Crystal record: HfZrV2O8 (C222)

This crystal was derived from HfTiO4 (I-4m2; itself made from TiO2 by substitution) by replacing 50% of the Hf by Zr in an ordered pattern, then replacing Ti by V.

We optimised the atoms and lattice with plane-wave PBEsol in Quantum ESPRESSO, keeping the symmetry. We then ran PBE+U (GPAW; U = 3.25 eV on V 3d) on the result. For comparison we relaxed it with the machine-learned potential CHGNet 0.3.0.

Computing times, on virtual CPUs of a shared server
Method | k-points | One run
PBEsol (Quantum ESPRESSO) | 5×6×6 | 2.5 min on 16 CPUs
PBE+U (GPAW) | 5×6×6 | not given
CHGNet 0.3.0 | n/a | under 1 s on 1 CPU
One run is the wall time to compute the 12-atom cell from scratch, at fixed geometry with those k-points, plus any analysis of its bands, orbitals and charges, which differs between methods.

A machine-learned potential finds that this structure, once disturbed, distorts and gains at least 17 meV per atom. Bulk HfZrV2O8 was computed with parallel spins. At its relaxed geometry under PBEsol, one antiparallel start ends about 90 meV per magnetic atom higher, and no other order was tried.

Method | Band gap (eV) | Formation energy (eV/atom) | Spin moment per atom (μB) | Volume per atom (Å³)
PBEsol | 0.00 | −2.904 | 0.17 | 12.24
PBE+U | 0.88 | n/a | 0.17 | n/a
CHGNet 0.3.0 | n/a | n/a | n/a | 13.06

It has no band gap in PBEsol, and the states at the Fermi level are mainly V d.

At 0 K, CHGNet 0.3.0 finds it unstable, with imaginary vibration at the zone centre (down to 414i cm⁻¹).

Orthorhombic, C222 (No. 21), with a = 5.422 Å, b = 9.990 Å, c = 5.422 Å
O 4g (0, 0.280, 0), 4h (0, 0.217, 1/2), 8l (0.249, 0.057, 0.749)
V 4k (1/4, 3/4, 0.250)
Zr 2b (0, 1/2, 0)
Hf 2d (0, 0, 1/2)